Crystal record: Sc10Ag8SnSi (I4/mmm)

This crystal was built from Sc5Ag4Al (P4/mmm) by replacing Al by Si, then replacing 50% of the Si by Sn in an ordered pattern.

How was it computed?
We optimised the atoms and lattice with plane-wave r2SCAN in our DFT code, keeping the symmetry. For comparison we relaxed it with the hybrid HSE06 (our DFT code).

Computing times, on virtual CPUs of a shared AMD EPYC server
Method | k-points | One run
r2SCAN (our DFT code) | 6×6×6 | 2.1 min on 2 CPUs
r2SCAN (VASP) | 6×6×6 | not given
r2SCAN+SOC (our DFT code) | 6×6×6 | 67 s on 8 CPUs
HSE06 (our DFT code) | 6×6×6 | 2 min on 16 CPUs
One run is the wall time to compute the 20-atom cell from scratch, at fixed geometry with those k-points, plus any analysis of its bands, orbitals and charges, which differs between methods.

HSE06 tends to make a metal's bands too wide and its moments too large, so a GGA is often nearer to measurement. The density of states is a broadened average over interpolated bands, and can be 20% or more from the value at the Fermi level itself.

Where are the atoms?
The crystal is tetragonal (I4/mmm). Its primitive cell in POSCAR format:
Sc10Ag8SnSi
1.0
-3.4262 0 -3.4262
3.4262 0 -3.4262
0 -17.0486 3.4262
Sn Si Sc Ag
1 1 10 8
Direct
0.25 0.75 0.5
0.75 0.25 0.5
0 0 0
0.5 0.5 0
0.0998 0.0998 0.1995
0.5998 0.5998 0.1995
0.4002 0.4002 0.8005
0.9002 0.9002 0.8005
0.1995 0.1995 0.3989
0.6995 0.6995 0.3989
0.3005 0.3005 0.6011
0.8005 0.8005 0.6011
0.0492 0.5492 0.0984
0.5493 0.0493 0.0986
0.4508 0.9508 0.9016
0.9507 0.4507 0.9014
0.1493 0.6493 0.2986
0.6488 0.1488 0.2977
0.3507 0.8507 0.7014
0.8512 0.3512 0.7023

What does the calculation predict?
Formation energy (eV/atom): r2SCAN gives −0.336, HSE06 gives −0.340
Volume per atom (Å³): r2SCAN gives 20.01, HSE06 gives 20.24
Density of states within 0.4 eV of E_F (states/eV per atom): r2SCAN gives 0.88, HSE06 gives 0.60

It has no band gap in r2SCAN, and the states at the Fermi level are mainly Sc d. It has none in HSE06 either.

What is known of its stability?
At 0 K, PBEsol in our DFT code finds no imaginary vibration at the zone centre. Its r2SCAN energy of mixing from Sc5Ag4Si and Sc5Ag4Sn in the P4/mmm structure is +12 meV/atom.